Relaxed structures: Ta2Nb2MoP5

In Ta2Nb2MoP5, every Nb atom was replaced by Ti, Zr or Hf. Each began in the structure of Ta2Nb2MoP5, and the atoms and the lattice relaxed within its symmetry.

Ta2Nb2MoP5 (P-6m2), relaxed in AM05 (VASP):
{"group": "P-6m2", "cell": {"a": 3.259, "c": 16.442}, "sites": [["Mo", "1e", "2/3", "1/3", 0], ["Nb", "2i", "2/3", "1/3", 0.3987], ["P", "1b", 0, 0, 0.5], ["P", "2g", 0, 0, 0.0954], ["P", "2g", 0, 0, 0.2974], ["Ta", "2i", "2/3", "1/3", 0.1963]]}

Ta2Ti2MoP5 (P-6m2), spin-polarized, relaxed in PBEsol (our DFT code):
{"group": "P-6m2", "cell": {"a": 3.264, "c": 16.311}, "sites": [["Mo", "1e", "2/3", "1/3", 0], ["P", "1b", 0, 0, 0.5], ["P", "2g", 0, 0, 0.0962], ["P", "2g", 0, 0, 0.2999], ["Ta", "2i", "2/3", "1/3", 0.199], ["Ti", "2i", "2/3", "1/3", 0.4016]]}

Ta2Ti2MoP5 (P-6m2), spin-polarized, relaxed in AM05 (VASP):
{"group": "P-6m2", "cell": {"a": 3.251, "c": 16.325}, "sites": [["Mo", "1e", "2/3", "1/3", 0], ["P", "1b", 0, 0, 0.5], ["P", "2g", 0, 0, 0.096], ["P", "2g", 0, 0, 0.2999], ["Ta", "2i", "2/3", "1/3", 0.1989], ["Ti", "2i", "2/3", "1/3", 0.4015]]}

Ta2Zr2MoP5 (P-6m2), relaxed in PBEsol (our DFT code):
{"group": "P-6m2", "cell": {"a": 3.349, "c": 16.689}, "sites": [["Mo", "1e", "2/3", "1/3", 0], ["P", "1b", 0, 0, 0.5], ["P", "2g", 0, 0, 0.0922], ["P", "2g", 0, 0, 0.2863], ["Ta", "2i", "2/3", "1/3", 0.1907], ["Zr", "2i", "2/3", "1/3", 0.3956]]}

Ta2Zr2MoP5 (P-6m2), relaxed in AM05 (VASP):
{"group": "P-6m2", "cell": {"a": 3.341, "c": 16.688}, "sites": [["Mo", "1e", "2/3", "1/3", 0], ["P", "1b", 0, 0, 0.5], ["P", "2g", 0, 0, 0.0921], ["P", "2g", 0, 0, 0.2862], ["Ta", "2i", "2/3", "1/3", 0.1906], ["Zr", "2i", "2/3", "1/3", 0.3955]]}

Ta2Hf2MoP5 (P-6m2), relaxed in PBEsol (our DFT code):
{"group": "P-6m2", "cell": {"a": 3.333, "c": 16.649}, "sites": [["Hf", "2i", "2/3", "1/3", 0.3963], ["Mo", "1e", "2/3", "1/3", 0], ["P", "1b", 0, 0, 0.5], ["P", "2g", 0, 0, 0.0927], ["P", "2g", 0, 0, 0.2882], ["Ta", "2i", "2/3", "1/3", 0.1919]]}

Ta2Hf2MoP5 (P-6m2), relaxed in AM05 (VASP):
{"group": "P-6m2", "cell": {"a": 3.324, "c": 16.642}, "sites": [["Hf", "2i", "2/3", "1/3", 0.3963], ["Mo", "1e", "2/3", "1/3", 0], ["P", "1b", 0, 0, 0.5], ["P", "2g", 0, 0, 0.0926], ["P", "2g", 0, 0, 0.2882], ["Ta", "2i", "2/3", "1/3", 0.1919]]}

Ta2Hf2MoP5 (P-6m2), held on the lattice of Ta2Nb2MoP5, relaxed in r2SCAN (our DFT code):
{"group": "P-6m2", "cell": {"a": 3.307, "c": 16.457}, "sites": [["Hf", "2i", "2/3", "1/3", 0.3965], ["Mo", "1e", "2/3", "1/3", 0], ["P", "1b", 0, 0, 0.5], ["P", "2g", 0, 0, 0.0929], ["P", "2g", 0, 0, 0.2887], ["Ta", "2i", "2/3", "1/3", 0.1923]]}

Ta2Hf2MoP5 (P-6m2), held on the lattice of Ta2Nb2MoP5, relaxed in PBEsol (our DFT code):
{"group": "P-6m2", "cell": {"a": 3.27, "c": 16.45}, "sites": [["Hf", "2i", "2/3", "1/3", 0.3965], ["Mo", "1e", "2/3", "1/3", 0], ["P", "1b", 0, 0, 0.5], ["P", "2g", 0, 0, 0.093], ["P", "2g", 0, 0, 0.2892], ["Ta", "2i", "2/3", "1/3", 0.1923]]}

Ta2Hf2MoP5 (P-6m2), held on the lattice of Ta2Nb2MoP5, relaxed in AM05 (VASP):
{"group": "P-6m2", "cell": {"a": 3.259, "c": 16.442}, "sites": [["Hf", "2i", "2/3", "1/3", 0.3966], ["Mo", "1e", "2/3", "1/3", 0], ["P", "1b", 0, 0, 0.5], ["P", "2g", 0, 0, 0.0929], ["P", "2g", 0, 0, 0.2892], ["Ta", "2i", "2/3", "1/3", 0.1923]]}
